Crystal record: KIn2GaI4 (P2/m)

KIn2GaI4 was derived from NaIn2GaI4 (P2/m) by replacing Na by K.

PBEsol: plane-wave DFT (VASP), gave the structure
HSE06: hybrid DFT (VASP), at the PBEsol geometry
PET-OMat-S: machine-learned potential, relaxed for itself

Computing times, on virtual CPUs of a shared Intel Xeon server
Method | k-points | One run
PBEsol (VASP) | 3×5×3 | 3.2 min on 1 CPU
r2SCAN (VASP) | 3×5×3 | 2.5 min on 2 CPUs
MN15 (VASP) | 2×3×2 | 4.3 min on 6 CPUs
HSE06 (VASP) | 2×3×2 | 3.2 min on 6 CPUs
PET-OMat-S | n/a | under 1 s on 1 CPU
One run is the wall time to compute the 8-atom cell from scratch, at fixed geometry with those k-points, plus any analysis of its bands, orbitals and charges, which differs between methods.

Spin-orbit coupling is left out of the properties listed below, though the crystal holds I. The formation energy's elemental references include the I2 molecule.

Property | PBEsol | HSE06 | PET-OMat-S
Band gap (eV) | 1.35 | 1.95 | n/a
Formation energy (eV/atom) | −0.768 | n/a | −0.796
Volume per atom (Å³) | 38.87 | n/a | 42.78
Bulk modulus (GPa) | 17 | n/a | 14
Shear modulus (GPa) | 7 | n/a | 6
Debye temperature from elasticity (K) | 125 | n/a | 114

In PBEsol the gap is direct; the valence edge is mainly I p, In s and Ga s; the conduction edge is mainly In p and Ga p. MN15 typically makes a semiconductor's gap 1.1 eV too wide. The hybrid MN15 in the program VASP disagrees on the band gap, giving 3.07 eV. GAM in the program VASP disagrees on the volume per atom, giving 46.63 Å³.

At 0 K, r2SCAN in the program VASP finds it unstable, with imaginary vibration at the zone centre (down to 33i cm⁻¹).

The crystal is monoclinic (P2/m). Its primitive cell in extended XYZ format, in Å:
8
Lattice="8.3063 0 0.0087 0 4.7745 0 -2.7516 0 7.8376" pbc="T T T"
K 0 0 0
Ga 4.153 2.387 0.004
In -1.376 2.387 3.919
In 2.777 0 3.923
I 0.091 0 5.966
I 5.464 0 1.881
I 1.474 2.387 1.929
I 4.081 2.387 5.918